Relaxed structures: CsMn2P2

In CsMn2P2, one P atom in 10 was replaced by As, Se or Te. All runs used one cell of 25 atoms, in which the atoms and the lattice relaxed.

As substituting for P in CsMn2P2 (I4/mmm), 1 in 10, spin-polarized, relaxed in PBE (VASP):
{"group": "I4", "cell": {"a": 8.551, "c": 14.866}, "sites": [["As", "2a", 0, 0, 0.1442], ["Cs", "2a", 0, 0, 0.7989], ["Cs", "8c", 0.1013, 0.6973, 0.3015], ["Mn", "4b", 0, 0.5, 0.0493], ["Mn", "8c", 0.0997, 0.2002, 0.5494], ["Mn", "8c", 0.1008, 0.2013, 0.0485], ["P", "2a", 0, 0, 0.4666], ["P", "8c", 0.1, 0.6999, 0.9661], ["P", "8c", 0.1002, 0.6999, 0.6324]]}

Se substituting for P in CsMn2P2 (I4/mmm), 1 in 10, spin-polarized, relaxed in PBE (VASP):
{"group": "I4", "cell": {"a": 8.522, "c": 14.871}, "sites": [["Cs", "2a", 0, 0, 0.1981], ["Cs", "8c", 0.1022, 0.6967, 0.7019], ["Mn", "4b", 0, 0.5, 0.4488], ["Mn", "8c", 0.0997, 0.1992, 0.4487], ["Mn", "8c", 0.1001, 0.2009, 0.9493], ["P", "2a", 0, 0, 0.8665], ["P", "8c", 0.0991, 0.7017, 0.3651], ["P", "8c", 0.1016, 0.699, 0.0325], ["Se", "2a", 0, 0, 0.5474]]}

Te substituting for P in CsMn2P2 (I4/mmm), 1 in 10, spin-polarized, relaxed in PBE (VASP):
{"group": "I4", "cell": {"a": 8.57, "c": 15.033}, "sites": [["Cs", "2a", 0, 0, 0.1966], ["Cs", "8c", 0.1053, 0.6907, 0.7056], ["Mn", "4b", 0, 0.5, 0.4487], ["Mn", "8c", 0.0993, 0.2006, 0.9485], ["Mn", "8c", 0.102, 0.2032, 0.4457], ["P", "2a", 0, 0, 0.8668], ["P", "8c", 0.0998, 0.7007, 0.3654], ["P", "8c", 0.1017, 0.6998, 0.0308], ["Te", "2a", 0, 0, 0.5554]]}
